Relaxed structures: Al7P4Sb3

In Al7P4Sb3, every P atom was replaced by N or As. Each began in the structure of Al7P4Sb3, and the atoms and the lattice relaxed within its symmetry.

Al7P4Sb3 (R3m), relaxed in HISS:
{"group": "R3m", "cell": {"a": 4.06, "c": 70.019}, "sites": [["Al", "3a", 0, 0, 0.1477], ["Al", "3a", 0, 0, 0.2794], ["Al", "3a", 0, 0, 0.4284], ["Al", "3a", 0, 0, 0.5689], ["Al", "3a", 0, 0, 0.718], ["Al", "3a", 0, 0, 0.8583], ["Al", "3a", 0, 0, 0.9986], ["P", "3a", 0, 0, 0.2456], ["P", "3a", 0, 0, 0.3946], ["P", "3a", 0, 0, 0.5351], ["P", "3a", 0, 0, 0.8245], ["Sb", "3a", 0, 0, 0.11], ["Sb", "3a", 0, 0, 0.6802], ["Sb", "3a", 0, 0, 0.961]]}

Al7N4Sb3 (R3m), unstable to distortion according to a learned potential, relaxed in PBEsol:
{"group": "R3m", "cell": {"a": 3.084, "c": 82.929}, "sites": [["Al", "3a", 0, 0, 0.1617], ["Al", "3a", 0, 0, 0.2532], ["Al", "3a", 0, 0, 0.4243], ["Al", "3a", 0, 0, 0.5561], ["Al", "3a", 0, 0, 0.7271], ["Al", "3a", 0, 0, 0.859], ["Al", "3a", 0, 0, 0.9903], ["N", "3a", 0, 0, 0.23], ["N", "3a", 0, 0, 0.4009], ["N", "3a", 0, 0, 0.5331], ["N", "3a", 0, 0, 0.8359], ["Sb", "3a", 0, 0, 0.1286], ["Sb", "3a", 0, 0, 0.6938], ["Sb", "3a", 0, 0, 0.9559]]}

Al7As4Sb3 (R3m), relaxed in HISS:
{"group": "R3m", "cell": {"a": 4.147, "c": 71.318}, "sites": [["Al", "3a", 0, 0, 0.1462], ["Al", "3a", 0, 0, 0.2814], ["Al", "3a", 0, 0, 0.4285], ["Al", "3a", 0, 0, 0.5697], ["Al", "3a", 0, 0, 0.7168], ["Al", "3a", 0, 0, 0.8579], ["Al", "3a", 0, 0, 0.9991], ["As", "3a", 0, 0, 0.247], ["As", "3a", 0, 0, 0.394], ["As", "3a", 0, 0, 0.5352], ["As", "3a", 0, 0, 0.8235], ["Sb", "3a", 0, 0, 0.1091], ["Sb", "3a", 0, 0, 0.6796], ["Sb", "3a", 0, 0, 0.962]]}

Al7As4Sb3 (R3m), held on the lattice of Al7P4Sb3, relaxed in r2SCAN:
{"group": "R3m", "cell": {"a": 4.079, "c": 70.313}, "sites": [["Al", "3a", 0, 0, 0.001], ["Al", "3a", 0, 0, 0.142], ["Al", "3a", 0, 0, 0.283], ["Al", "3a", 0, 0, 0.4304], ["Al", "3a", 0, 0, 0.5716], ["Al", "3a", 0, 0, 0.7189], ["Al", "3a", 0, 0, 0.8536], ["As", "3a", 0, 0, 0.1765], ["As", "3a", 0, 0, 0.4649], ["As", "3a", 0, 0, 0.606], ["As", "3a", 0, 0, 0.7533], ["Sb", "3a", 0, 0, 0.038], ["Sb", "3a", 0, 0, 0.3202], ["Sb", "3a", 0, 0, 0.8907]]}

Al7As4Sb3 (R3m), held on the lattice of Al7P4Sb3, relaxed in PBEsol:
{"group": "R3m", "cell": {"a": 4.067, "c": 70.137}, "sites": [["Al", "3a", 0, 0, 0.1464], ["Al", "3a", 0, 0, 0.2811], ["Al", "3a", 0, 0, 0.4284], ["Al", "3a", 0, 0, 0.5696], ["Al", "3a", 0, 0, 0.717], ["Al", "3a", 0, 0, 0.858], ["Al", "3a", 0, 0, 0.999], ["As", "3a", 0, 0, 0.2466], ["As", "3a", 0, 0, 0.394], ["As", "3a", 0, 0, 0.5351], ["As", "3a", 0, 0, 0.8235], ["Sb", "3a", 0, 0, 0.1094], ["Sb", "3a", 0, 0, 0.6799], ["Sb", "3a", 0, 0, 0.962]]}
